Crystal record: V2C (I4/mcm)

This crystal was modelled from V2B (I4/mcm) by replacing B by C.

Method
Structure relaxed by r2SCAN in the program VASP. Relaxed separately: PBEsol (Quantum ESPRESSO) and the machine-learned potential PET-OMAD-S.

Computing times, on virtual CPUs of a shared Intel Xeon server
Method | k-points | One run
r2SCAN (VASP) | 11×11×11 | not given
r2SCAN (GPAW) | 11×11×11 | 2.4 min on 6 CPUs
PBEsol (Quantum ESPRESSO) | 11×11×11 | not given
MS-PBEl (VASP) | 11×11×11 | not given
LAK (VASP) | 11×11×11 | not given
PET-OMAD-S | n/a | under 1 s on 1 CPU
One run is the wall time to compute the 6-atom cell from scratch, at fixed geometry with those k-points, plus any analysis of its bands, orbitals and charges, which differs between methods.

The formation energy's elemental references include diamond-cubic C. The density of states is a broadened average over interpolated bands, and can be 20% or more from the value at the Fermi level itself.

Structure
data_V2C
_symmetry_space_group_name_H-M 'I4/mcm'
_symmetry_Int_Tables_number 140
_cell_length_a 5.102
_cell_length_b 5.102
_cell_length_c 4.535
_cell_angle_alpha 90
_cell_angle_beta 90
_cell_angle_gamma 90
loop_
_atom_site_label
_atom_site_fract_x
_atom_site_fract_y
_atom_site_fract_z
C1 0 0 0.25
V1 0.3267 0.1733 0

Properties
Property | r2SCAN | PBEsol | PET-OMAD-S
Formation energy (eV/atom) | −0.411 | −0.412 | −0.421
Volume per atom (Å³) | 9.84 | 9.60 | 9.63
Bulk modulus (GPa) | n/a | n/a | 274
Density of states at E_F (states/eV per atom) | 0.44 | 0.46 | n/a

It has no band gap in r2SCAN, and the states at the Fermi level are mainly V d.

Stability
At 0 K, PET-OMAD-S finds no imaginary vibration in a supercell of 48 atoms.